Crystal record: HfNb2Ta6C6 (Immm)

This crystal was built from HfTa2C2 (Immm) by replacing 66.7% of the Hf by V in an ordered pattern, then replacing V by Nb.

r2SCAN: meta-GGA DFT (VASP), gave the structure
PET-MAD-S 1.6: machine-learned potential, relaxed for itself

Computing times, on virtual CPUs of a shared Intel Xeon server
Method | k-points | One run
r2SCAN (VASP) | 8×8×8 | not given
r2SCAN (GPAW) | 8×8×8 | 17 min on 8 CPUs
OFR2 (VASP) | 8×8×8 | not given
PET-MAD-S 1.6 | n/a | under 1 s on 1 CPU
One run is the wall time to compute the 15-atom cell from scratch, at fixed geometry with those k-points, plus any analysis of its bands, orbitals and charges, which differs between methods.

The formation energy's elemental references include diamond-cubic C. The density of states is a broadened average over interpolated bands, and can be 20% or more from the value at the Fermi level itself.

Orthorhombic, Immm (No. 71), with a = 4.423 Å, b = 9.440 Å, c = 9.491 Å
C 8l (0, 0.332, 0.169), 4i (0, 0, 0.168)
Nb 4g (0, 0.165, 0)
Hf 2d (0, 1/2, 0)
Ta 4j (1/2, 0, 0.175), 8l (0, 0.168, 0.322)

Property | Method and value
Formation energy (eV/atom) | r2SCAN gives −0.716, PET-MAD-S 1.6 gives −0.740
Volume per atom (Å³) | r2SCAN gives 13.21, PET-MAD-S 1.6 gives 13.15
Bulk modulus (GPa) | PET-MAD-S 1.6 gives 213
Density of states within 0.4 eV of E_F (states/eV per atom) | r2SCAN gives 0.41

It has no band gap in r2SCAN, and the states at the Fermi level are mainly Ta d and Nb d.

At 0 K, PET-MAD-S 1.6 finds it unstable, with imaginary vibration in a supercell of 30 atoms (down to 113i cm⁻¹).